ScMn3S4 (Pm-3m)

ScMn3S4 was built from ScS (Fm-3m) by replacing 75% of the Sc by Mn in an ordered pattern.

Method
r2SCAN: meta-GGA DFT (VASP), gave the structure
HSE06: hybrid DFT (VASP), at the r2SCAN geometry
PBEsol: plane-wave DFT (VASP), relaxed for itself

Computing times, on virtual CPUs of a shared Intel Xeon server
Method | k-points | One run
r2SCAN (VASP) | 8×8×8 | not given
r2SCAN (GPAW) | 8×8×8 | 6.9 min on 4 CPUs
PBEsol (VASP) | 8×8×8 | not given
HSE06 (VASP) | 6×6×6 | not given
PBEsol+DMFT (w2dynamics) | 10×10×10 | not given
One run is the wall time to compute the 8-atom cell from scratch, at fixed geometry with those k-points, plus any analysis of its bands, orbitals and charges, which differs between methods. HSE06 (VASP) takes its exact exchange from every second k-point along each axis. DMFT's k-points and times are for primitive cells, which can have fewer atoms, and one run covers its bands and all the iterations of its loop.

r2SCAN tends to overstate a metal's moments. The formation energy's elemental references include antiferromagnetic fcc Mn and the S8 molecule. HSE06 tends to make a metal's bands too wide and its moments too large, so a GGA is often nearer to measurement. The density of states is a broadened average over interpolated bands, and can be 20% or more from the value at the Fermi level itself. Bulk ScMn3S4 was computed with parallel spins. At its relaxed geometry under PBEsol, the lower of two antiparallel starts ends about 40 meV per magnetic atom lower, so the moment, gap and stability given are not the ground state's.

Structure
data_ScMn3S4
_symmetry_space_group_name_H-M 'Pm-3m'
_symmetry_Int_Tables_number 221
_cell_length_a 5.201
_cell_length_b 5.201
_cell_length_c 5.201
_cell_angle_alpha 90
_cell_angle_beta 90
_cell_angle_gamma 90
loop_
_atom_site_label
_atom_site_fract_x
_atom_site_fract_y
_atom_site_fract_z
S1 0 0.5 0.5
S2 0 0 0
Mn1 0 0 0.5
Sc1 0.5 0.5 0.5

Stability
At 0 K, PBEsol finds no imaginary vibration at the zone centre. Its r2SCAN energy of mixing from ScS and MnS in the Fm-3m structure is −20 meV/atom.

Properties
Property | r2SCAN | HSE06 | PBEsol
Formation energy (eV/atom) | −1.330 | n/a | −0.859
Spin moment per atom (μB) | 1.75 | 1.75 | 1.60
Volume per atom (Å³) | 17.59 | n/a | 16.09
Bulk modulus (GPa) | 90 | n/a | 71
Density of states within 0.4 eV of E_F (states/eV per atom) | 0.22 | 0.14 | 0.53
Shear modulus (GPa) | 51 | n/a | 43

It has no band gap in r2SCAN, and the states at the Fermi level are mainly Mn d and Sc d. It has none in HSE06 either. Dynamical mean-field theory (PBEsol+DMFT in w2dynamics; U = 6 eV and J = 0.76 eV on Mn d; a static U of 3 eV on S p) describes the paramagnet at 600 K. Such results depend on U and J, and some true Mott insulators stay metals. The paramagnet is a bad metal with frozen moments, and no quasiparticles at the Fermi level. It has unscreened d moments of up to 4.3 μB.